Relaxed structures: B3As2Sb

In B3As2Sb, a fraction x of the As atoms was replaced by P. Every composition used one cell of 12 atoms with 4 of these sites, and the atoms and the lattice relaxed.

B3As2Sb (Imm2), relaxed in OFR2 (VASP):
{"group": "Imm2", "cell": {"a": 3.494, "b": 10.487, "c": 4.951}, "sites": [["As", "4d", 0, 0.3313, 0.0016], ["B", "2b", 0, 0.5, 0.2206], ["B", "4d", 0, 0.1765, 0.2639], ["Sb", "2a", 0, 0, 0.9984]]}

B3As2Sb (Imm2), relaxed in LDA (SIESTA):
{"group": "Imm2", "cell": {"a": 3.479, "b": 10.44, "c": 4.927}, "sites": [["As", "4d", 0, 0.3313, 0.0013], ["B", "2b", 0, 0.5, 0.222], ["B", "4d", 0, 0.176, 0.2634], ["Sb", "2a", 0, 0, 0.9987]]}

B6As3PSb2 (P1), relaxed in PBEsol (our DFT code):
12
Lattice="1.722 5.1691 2.4411 -1.7217 5.1694 -2.442 -3.4433 -0.0005 4.8829" pbc="T T T"
As -0.004 3.405 0.006
As -0.001 6.91 0.01
B -3.447 5.243 1.036
B 0.005 5.158 1.067
B -0.063 1.823 1.334
B 0.005 8.515 1.284
Sb -1.72 5.166 2.432
As -1.717 8.603 2.445
P -1.722 1.747 2.453
B -1.726 3.277 3.695
B -1.66 6.999 3.77
Sb -3.444 0.013 4.877

B3AsPSb (Cm), relaxed in OFR2 (VASP):
{"group": "Cm", "cell": {"a": 11.388, "b": 3.429, "c": 4.87, "beta": 115.3}, "sites": [["As", "2a", 0.3303, 0, 0.3295], ["B", "2a", 0.0061, 0.5, 0.2953], ["B", "2a", 0.1768, 0, 0.8961], ["B", "2a", 0.3172, 0.5, 0.5613], ["P", "2a", 0.1687, 0.5, 0.6651], ["Sb", "2a", 0.0009, 0, 0.0027]]}

B3AsPSb (Cm), relaxed in LDA (SIESTA):
{"group": "Cm", "cell": {"a": 11.327, "b": 3.411, "c": 4.841, "beta": 115.28}, "sites": [["As", "2a", 0.1699, 0.5, 0.6705], ["B", "2a", 0.1823, 0, 0.4373], ["B", "2a", 0.3237, 0.5, 0.1047], ["B", "2a", 0.4939, 0, 0.7057], ["P", "2a", 0.3313, 0, 0.3344], ["Sb", "2a", 0.4989, 0.5, 0.9973]]}

B6AsP3Sb2 (P1), relaxed in PBEsol (our DFT code):
12
Lattice="1.6892 5.0744 2.4005 -1.6897 5.0747 -2.4007 -3.3786 0.0001 4.8009" pbc="T T T"
P -0.001 3.348 0.007
P 0.005 6.777 0.013
B -3.374 5.147 1.002
B -0.005 5.062 0.967
B -0.005 1.86 1.315
B 0.059 8.286 1.269
P -1.695 1.733 2.416
Sb -1.689 5.072 2.394
As -1.69 8.431 2.408
B -1.749 3.223 3.674
B -1.685 6.869 3.747
Sb -3.378 0.011 4.791

B3P2Sb (Imm2), relaxed in OFR2 (VASP):
{"group": "Imm2", "cell": {"a": 3.364, "b": 10.105, "c": 4.786}, "sites": [["B", "2b", 0, 0.5, 0.2001], ["B", "4d", 0, 0.1833, 0.2732], ["P", "4d", 0, 0.3303, 0.0028], ["Sb", "2a", 0, 0, 0.9979]]}

B3P2Sb (Imm2), relaxed in LDA (SIESTA):
{"group": "Imm2", "cell": {"a": 3.345, "b": 10.049, "c": 4.756}, "sites": [["B", "2b", 0, 0.5, 0.201], ["B", "4d", 0, 0.1828, 0.273], ["P", "4d", 0, 0.3302, 0.0024], ["Sb", "2a", 0, 0, 0.9983]]}
